Cubic Mg8Sn3Ge from first principles

Mg8Sn3Ge was derived from Mg2Ge (Fm-3m) by replacing 75% of the Ge by Sn in an ordered pattern.

PBEsol: plane-wave DFT (VASP), gave the structure
HSE06: hybrid DFT (VASP), at the PBEsol geometry
PET-OMAD-S: machine-learned potential, relaxed for itself

Computing times, on virtual CPUs of a shared server
Method | k-points | One run
PBEsol (VASP) | 4×4×4 | 2 min on 1 CPU
HSE06 (VASP) | 2×2×2 | 8.3 min on 1 CPU
PET-OMAD-S | n/a | under 1 s on 1 CPU
One run is the wall time to compute the 12-atom cell from scratch, at fixed geometry with those k-points, plus any analysis of its bands, orbitals and charges, which differs between methods.

The thermal expansion is from quasi-harmonic theory to first order, for the perfect crystal. Against 85 measured crystals, PBEsol's mean coefficient was typically 8% off in insulators and 12% in metals, mostly too low, and one time in ten a quarter off or more. The phonons were computed in supercells, with k-meshes of their own. The learned potential's expansion is only a rough guide: typically 10% off PBEsol's, and at times a third or more.

data_Mg8Sn3Ge
_symmetry_space_group_name_H-M 'Pm-3m'
_symmetry_Int_Tables_number 221
_cell_length_a 6.646
_cell_length_b 6.646
_cell_length_c 6.646
_cell_angle_alpha 90
_cell_angle_beta 90
_cell_angle_gamma 90
loop_
_atom_site_label
_atom_site_fract_x
_atom_site_fract_y
_atom_site_fract_z
Mg1 0.2551 0.2551 0.2551
Sn1 0 0 0.5
Ge1 0.5 0.5 0.5

Band gap (eV): PBEsol gives 0.03, HSE06 gives 0.39
Formation energy (eV/atom): PBEsol gives −0.223, PET-OMAD-S gives −0.225
Volume per atom (Å³): PBEsol gives 24.47, PET-OMAD-S gives 24.51
Mean linear thermal expansion coefficient at 300 K (10⁻⁶/K): PBEsol gives 16.5, PET-OMAD-S gives 15.6

The PBEsol gap is so narrow that the bands may be crossed or inverted.

At 0 K, PBEsol finds no imaginary vibration at the zone centre. Its PBEsol energy of mixing from Mg2Ge and Mg2Sn in the Fm-3m structure is +11 meV/atom.